Relaxed structures: CoGe2

In CoGe2, every Co atom was replaced by Ru or Pd. Each began in the structure of CoGe2, and the atoms and the lattice relaxed within its symmetry.

CoGe2 (Cmce), relaxed in PBEsol:
{"group": "Cmce", "cell": {"a": 10.754, "b": 5.589, "c": 5.594}, "sites": [["Co", "8d", 0.1167, 0, 0], ["Ge", "8e", 0.25, 0.2481, 0.75], ["Ge", "8f", 0, 0.1586, 0.3413]]}

CoGe2 (Cmce), relaxed in HISS:
{"group": "Cmce", "cell": {"a": 10.69, "b": 5.516, "c": 5.515}, "sites": [["Co", "8d", 0.1183, 0, 0], ["Ge", "8e", 0.25, 0.2483, 0.75], ["Ge", "8f", 0, 0.1595, 0.6597]]}

CoGe2 (Cmce), relaxed in HSE06:
{"group": "Cmce", "cell": {"a": 10.77, "b": 5.563, "c": 5.561}, "sites": [["Co", "8d", 0.1179, 0, 0], ["Ge", "8e", 0.25, 0.2493, 0.75], ["Ge", "8f", 0, 0.1597, 0.6599]]}

RuGe2 (Cmce), relaxed in PBEsol:
{"group": "Cmce", "cell": {"a": 11.643, "b": 5.703, "c": 5.766}, "sites": [["Ge", "8e", 0.25, 0.2459, 0.75], ["Ge", "8f", 0, 0.1511, 0.3466], ["Ru", "8d", 0.1172, 0, 0]]}

RuGe2 (Cmce), relaxed in HISS:
{"group": "Cmce", "cell": {"a": 11.848, "b": 5.609, "c": 5.652}, "sites": [["Ge", "8e", 0.25, 0.2473, 0.75], ["Ge", "8f", 0, 0.1519, 0.3463], ["Ru", "8d", 0.1154, 0, 0]]}

RuGe2 (Cmce), relaxed in HSE06:
{"group": "Cmce", "cell": {"a": 11.806, "b": 5.611, "c": 5.76}, "sites": [["Ge", "8e", 0.25, 0.2462, 0.75], ["Ge", "8f", 0, 0.1505, 0.3448], ["Ru", "8d", 0.1163, 0, 0]]}

PdGe2 (Cmce), relaxed in PBEsol:
{"group": "Cmce", "cell": {"a": 11.538, "b": 5.972, "c": 5.952}, "sites": [["Ge", "8e", 0.25, 0.2474, 0.75], ["Ge", "8f", 0, 0.1503, 0.6505], ["Pd", "8d", 0.1173, 0, 0]]}

PdGe2 (Cmce), relaxed in HISS:
{"group": "Cmce", "cell": {"a": 11.562, "b": 5.972, "c": 5.946}, "sites": [["Ge", "8e", 0.25, 0.245, 0.75], ["Ge", "8f", 0, 0.1497, 0.6505], ["Pd", "8d", 0.1172, 0, 0]]}

PdGe2 (Cmce), relaxed in HSE06:
{"group": "Cmce", "cell": {"a": 11.589, "b": 5.996, "c": 5.972}, "sites": [["Ge", "8e", 0.25, 0.246, 0.75], ["Ge", "8f", 0, 0.1501, 0.6507], ["Pd", "8d", 0.1172, 0, 0]]}

PdGe2 (Cmce), held on the lattice of CoGe2, relaxed in PBEsol:
{"group": "Cmce", "cell": {"a": 10.754, "b": 5.589, "c": 5.594}, "sites": [["Ge", "8e", 0.25, 0.2496, 0.25], ["Ge", "8f", 0, 0.1477, 0.3517], ["Pd", "8d", 0.1187, 0, 0]]}

PdGe2 (Cmce), held on the lattice of CoGe2, relaxed in r2SCAN:
{"group": "Cmce", "cell": {"a": 10.791, "b": 5.603, "c": 5.606}, "sites": [["Ge", "8e", 0.25, 0.2478, 0.25], ["Ge", "8f", 0, 0.1474, 0.3519], ["Pd", "8d", 0.1189, 0, 0]]}

PdGe2 (Cmce), held on the lattice of CoGe2, relaxed in HISS:
{"group": "Cmce", "cell": {"a": 10.689, "b": 5.517, "c": 5.515}, "sites": [["Ge", "8e", 0.25, 0.2486, 0.75], ["Ge", "8f", 0, 0.1475, 0.6483], ["Pd", "8d", 0.1189, 0, 0]]}

PdGe2 (Cmce), held on the lattice of CoGe2, relaxed in HSE06:
{"group": "Cmce", "cell": {"a": 10.771, "b": 5.561, "c": 5.561}, "sites": [["Ge", "8e", 0.25, 0.249, 0.75], ["Ge", "8f", 0, 0.1478, 0.6484], ["Pd", "8d", 0.1186, 0, 0]]}
